Relaxed structures: Cd

Shear strain was applied to pure Cd between [0001] and [11-20]. The strain is the decrease of the right angle between them, in hundredths of a radian. Only the atoms relaxed in the strained cells.

Cd (P63/mmc), +1.5% shear strain between [0001] and [11-20], relaxed in PBEsol (our DFT code):
{"group": "C2/c", "cell": {"a": 2.967, "b": 5.14, "c": 5.479, "beta": 90.86}, "sites": [["Cd", "4e", 0, 0.3338, 0.75]]}

Cd (P63/mmc), +1.5% shear strain between [0001] and [11-20], relaxed in PBE (VASP):
{"group": "C2/c", "cell": {"a": 3.055, "b": 5.291, "c": 5.613, "beta": 90.86}, "sites": [["Cd", "4e", 0, 0.3339, 0.75]]}

Cd (P63/mmc), +1.5% shear strain between [0001] and [11-20], relaxed in r2SCAN (our DFT code):
{"group": "C2/c", "cell": {"a": 2.981, "b": 5.164, "c": 5.678, "beta": 90.86}, "sites": [["Cd", "4e", 0, 0.3335, 0.75]]}

Cd (P63/mmc), +3% shear strain between [0001] and [11-20], relaxed in PBEsol (our DFT code):
{"group": "C2/c", "cell": {"a": 2.968, "b": 5.14, "c": 5.479, "beta": 91.72}, "sites": [["Cd", "4e", 0, 0.3349, 0.75]]}

Cd (P63/mmc), +3% shear strain between [0001] and [11-20], relaxed in PBE (VASP):
{"group": "C2/c", "cell": {"a": 3.055, "b": 5.291, "c": 5.613, "beta": 91.72}, "sites": [["Cd", "4e", 0, 0.335, 0.75]]}

Cd (P63/mmc), +3% shear strain between [0001] and [11-20], relaxed in r2SCAN (our DFT code):
{"group": "C2/c", "cell": {"a": 2.982, "b": 5.164, "c": 5.678, "beta": 91.72}, "sites": [["Cd", "4e", 0, 0.334, 0.75]]}

Cd (P63/mmc), +4.5% shear strain between [0001] and [11-20], relaxed in PBEsol (our DFT code):
{"group": "C2/c", "cell": {"a": 2.968, "b": 5.14, "c": 5.48, "beta": 92.58}, "sites": [["Cd", "4e", 0, 0.3358, 0.75]]}

Cd (P63/mmc), +4.5% shear strain between [0001] and [11-20], relaxed in PBE (VASP):
{"group": "C2/c", "cell": {"a": 3.056, "b": 5.291, "c": 5.614, "beta": 92.58}, "sites": [["Cd", "4e", 0, 0.3362, 0.75]]}

Cd (P63/mmc), +4.5% shear strain between [0001] and [11-20], relaxed in r2SCAN (our DFT code):
{"group": "C2/c", "cell": {"a": 2.982, "b": 5.164, "c": 5.679, "beta": 92.58}, "sites": [["Cd", "4e", 0, 0.3351, 0.75]]}
